Computed properties of PbGeBr4 (C2/m)

PbGeBr4 was built from PbSnCl4 (R-3m; itself made from PbF2 by substitution) by replacing Sn by Ge, then replacing Cl by Br.

Structure relaxed by PBE in the program Quantum ESPRESSO. Also run on that structure: the hybrid PBE0@PBE (GPAW). Relaxed separately: the machine-learned potential PET-OMat-S.

Computing times, on virtual CPUs of a shared server
Method | k-points | One run
PBE (Quantum ESPRESSO) | 6×6×3 | not given
GLLB-SC (GPAW) | 6×6×3 | 76 s on 2 CPUs
PBE0@PBE (GPAW) | 3×3×2 | 63 s on 2 CPUs
PET-OMat-S | n/a | under 1 s on 1 CPU
One run is the wall time to compute the 6-atom cell from scratch, at fixed geometry with those k-points, plus any analysis of its bands, orbitals and charges, which differs between methods.

A machine-learned potential finds that this structure, once disturbed, distorts and gains at least 90 meV per atom. The PBE0@PBE k-mesh misses a band edge, which was reached by a step of 0.35 eV along the PBE bands. Spin-orbit coupling is left out of the properties listed below, though the crystal holds Pb. The formation energy's elemental references include the Br2 molecule.

The crystal is monoclinic, C2/m (No. 12), with a = 8.854 Å, b = 5.174 Å, c = 8.736 Å, β = 110.2°. Its sites are Br 4i (0.119, 0, 0.361), 4i (0.369, 0, 0.109); Ge 2a (0, 0, 0); Pb 2d (0, 1/2, 1/2). Ge has 8 Br at 2.96 to 3.11 Å; Pb has 8 Br at 3.17 to 3.21 Å.

At 0 K, PBE finds it unstable, with imaginary vibration at the zone centre (down to 92i cm⁻¹). WC in the program GPAW relaxes the crystal into a higher symmetry, or very nearly so.

Property | Method and value
Band gap (eV) | PBE gives 2.19, PBE0@PBE gives 3.85
Formation energy (eV/atom) | PBE gives −0.727, PET-OMat-S gives −0.769
Volume per atom (Å³) | PBE gives 31.30, PET-OMat-S gives 31.39
Highest TO phonon at Γ (cm⁻¹) | PBE gives 115, PET-OMat-S gives 114

In PBE the gap is indirect; the valence edge is mainly Br p; the conduction edge is mainly Ge p and Pb p.